Relaxed structures: Ni4Al3In

In Ni4Al3In, one In atom in 4 was replaced by Ga or Sn. All runs used one cell of 32 atoms, in which the atoms and the lattice relaxed.

Ni4Al3In (Im-3m), relaxed in r2SCAN (VASP):
{"group": "Im-3m", "cell": {"a": 5.874}, "sites": [["Al", "6b", 0, 0, 0.5], ["In", "2a", 0, 0, 0], ["Ni", "8c", 0.25, 0.25, 0.25]]}

Ga substituting for In in Ni4Al3In (Im-3m), 1 in 4, relaxed in r2SCAN (VASP):
{"group": "Fm-3m", "cell": {"a": 11.677}, "sites": [["Al", "24d", 0, 0.25, 0.25], ["Al", "24e", 0, 0, 0.2486], ["Ga", "4a", 0, 0, 0], ["In", "4b", 0, 0, 0.5], ["In", "8c", 0.25, 0.25, 0.25], ["Ni", "32f", 0.1211, 0.1211, 0.1211], ["Ni", "32f", 0.1251, 0.1251, 0.3749]]}

Ga substituting for In in Ni4Al3In (Im-3m), 1 in 4, relaxed in PBEsol (VASP):
{"group": "Fm-3m", "cell": {"a": 11.664}, "sites": [["Al", "24d", 0, 0.25, 0.25], ["Al", "24e", 0, 0, 0.2488], ["Ga", "4a", 0, 0, 0], ["In", "4b", 0, 0, 0.5], ["In", "8c", 0.25, 0.25, 0.25], ["Ni", "32f", 0.1211, 0.1211, 0.1211], ["Ni", "32f", 0.125, 0.125, 0.375]]}

Sn substituting for In in Ni4Al3In (Im-3m), 1 in 4, relaxed in r2SCAN (VASP):
{"group": "Fm-3m", "cell": {"a": 11.748}, "sites": [["Al", "24d", 0, 0.25, 0.25], ["Al", "24e", 0, 0, 0.2514], ["In", "4b", 0, 0, 0.5], ["In", "8c", 0.25, 0.25, 0.25], ["Ni", "32f", 0.1242, 0.1242, 0.1242], ["Ni", "32f", 0.1251, 0.1251, 0.3749], ["Sn", "4a", 0, 0, 0]]}

Sn substituting for In in Ni4Al3In (Im-3m), 1 in 4, relaxed in PBEsol (VASP):
{"group": "Fm-3m", "cell": {"a": 11.731}, "sites": [["Al", "24d", 0, 0.25, 0.25], ["Al", "24e", 0, 0, 0.2516], ["In", "4b", 0, 0, 0.5], ["In", "8c", 0.25, 0.25, 0.25], ["Ni", "32f", 0.1242, 0.1242, 0.1242], ["Ni", "32f", 0.1251, 0.1251, 0.3749], ["Sn", "4a", 0, 0, 0]]}
